Crystal record: CdSn2Se2Te (C2/c)

This crystal was built from MgPb2Se2Te (Imm2; itself made from PbSe by substitution) by replacing Mg by Cd, then replacing Pb by Sn, then rearranging the Se and Te atoms into a pattern of space group C2.

PBEsol: plane-wave DFT (VASP), gave the structure
PET-OMat-S: machine-learned potential, relaxed for itself
SCAN: meta-GGA DFT (VASP), at the PBEsol geometry

Computing times, on virtual CPUs of a shared server
Method | k-points | One run
PBEsol (VASP) | 6×6×5 | 3.3 min on 8 CPUs
SCAN (VASP) | 6×6×5 | 6.4 min on 16 CPUs
PET-OMat-S | n/a | under 1 s on 1 CPU
One run is the wall time to compute the 12-atom cell from scratch, at fixed geometry with those k-points, plus any analysis of its bands, orbitals and charges, which differs between methods.

A machine-learned potential finds that this structure, once disturbed, distorts and gains at least 7 meV per atom. The density of states is a broadened average over interpolated bands, and can be 20% or more from the value at the Fermi level itself.

The crystal is monoclinic, C2/c (No. 15), with a = 7.390 Å, b = 12.492 Å, c = 7.386 Å, β = 110.1°. Its sites are Cd 4c (1/4, 1/4, 0); Se 4e (0, 0.0871, 3/4), 4e (0, 0.2521, 1/4); Te 4e (0, 0.5937, 1/4); Sn 8f (0.232, 0.0893, 0.499).

Property | Method and value
Formation energy (eV/atom) | PBEsol gives −0.380, PET-OMat-S gives −0.392
Volume per atom (Å³) | PBEsol gives 26.68, PET-OMat-S gives 28.57
Bulk modulus (GPa) | PET-OMat-S gives 33
Density of states within 0.4 eV of E_F (states/eV per atom) | PBEsol gives 0.15, SCAN gives 0.10
Shear modulus (GPa) | PET-OMat-S gives 19
Debye temperature from elasticity (K) | PET-OMat-S gives 189

It has no band gap in PBEsol.

At 0 K, local-orbital rev-vdW-DF2 in the program CP2K finds it unstable, with imaginary vibration at the zone centre (down to 39i cm⁻¹).